Crystal record: Fe2MnPd (Fm-3m)

This crystal was modelled from Fe2CoPt (Fm-3m; itself made from CoFe by substitution) by replacing Co by Mn, then replacing Pt by Pd.

Structure relaxed by r2SCAN in our DFT code. Relaxed separately: the hybrid HSE06 (our DFT code) and PBEsol (our DFT code).

Computing times, on virtual CPUs of a shared AMD EPYC server
Method | k-points | One run
r2SCAN (our DFT code) | 10×10×10 | 27 s on 1 CPU
r2SCAN (VASP) | 10×10×10 | not given
PBEsol (our DFT code) | 10×10×10 | 16 s on 1 CPU
revTPSS (VASP) | 10×10×10 | not given
MS-PBEl (VASP) | 10×10×10 | not given
HSE06 (our DFT code) | 8×8×8 | 77 s on 6 CPUs
RPA@PBEsol (VASP) | n/a | not given
PBEsol+DMFT (w2dynamics) | 18×18×18 | not given
One run is the wall time to compute the 4-atom cell from scratch, at fixed geometry with those k-points, plus any analysis of its bands, orbitals and charges, which differs between methods. The RPA's time for a cell covers about twenty starts of its program, on the primitive cell and several k-meshes, which count as one run. DMFT's k-points and times are for primitive cells, which can have fewer atoms, and one run covers its bands and all the iterations of its loop.

A machine-learned potential finds that this structure, once disturbed, distorts and gains at least 148 meV per atom. r2SCAN tends to overstate a metal's moments. The formation energy's elemental references include antiferromagnetic fcc Mn. HSE06 tends to make a metal's bands too wide and its moments too large, so a GGA is often nearer to measurement. The density of states is a broadened average over interpolated bands, and can be 20% or more from the value at the Fermi level itself. Bulk Fe2MnPd was computed with parallel spins. At its relaxed geometry under PBEsol, the lower of two antiparallel starts ends within 15 meV per magnetic atom, so the true order is left open. That test may not hold for r2SCAN, which finds much larger moments.

The crystal is cubic (Fm-3m). Its primitive cell in fractional coordinates:
a, b, c = 4.235, 4.235, 4.235 Å; α, β, γ = 60°, 60°, 60°
Fe 0.25 0.25 0.25
Fe 0.75 0.75 0.75
Mn 0 0 0
Pd 0.5 0.5 0.5

Property | r2SCAN | HSE06 | PBEsol
Formation energy (eV/atom) | 0.099 | 0.041 | 0.244
Spin moment per atom (μB) | 2.54 | 2.79 | 2.01
Volume per atom (Å³) | 13.42 | 14.58 | 12.38
Bulk modulus (GPa) | n/a | n/a | 153
Density of states at E_F (states/eV per atom) | 0.88 | 0.35 | 1.44

It has no band gap in r2SCAN, and the states at the Fermi level are mainly Fe d and Mn d. It has none in HSE06 either. Dynamical mean-field theory (PBEsol+DMFT in w2dynamics; U = 6.6 eV and J = 0.82 eV on Fe d; U = 6 eV and J = 0.76 eV on Mn d; U = 5.1 eV and J = 0.7 eV on Pd d) describes the paramagnet at 600 K. Such results depend on U and J. The paramagnet is a bad metal, in which d electrons of Mn scatter too strongly to form quasiparticles, so it has no mass enhancement. It has unscreened d moments of up to 3.4 μB.

At 0 K, PBEsol finds no imaginary vibration at the zone centre, though HSE06 finds it unstable against strain. In r2SCAN it is unstable against its elements. The RPA's numerical error is about 5 meV per atom in a crystal with a clear gap and 15 in one without (40 in a magnetic metal), or at times three times that, so it doesn't resolve smaller differences. Its formation energies count from magnetic elements whose own energies can be 0.1 to 0.2 eV per atom off. In RPA@PBEsol (VASP), at the r2SCAN geometry and so with some strain energy, this crystal's formation energy from the elements is 0.035 eV/atom.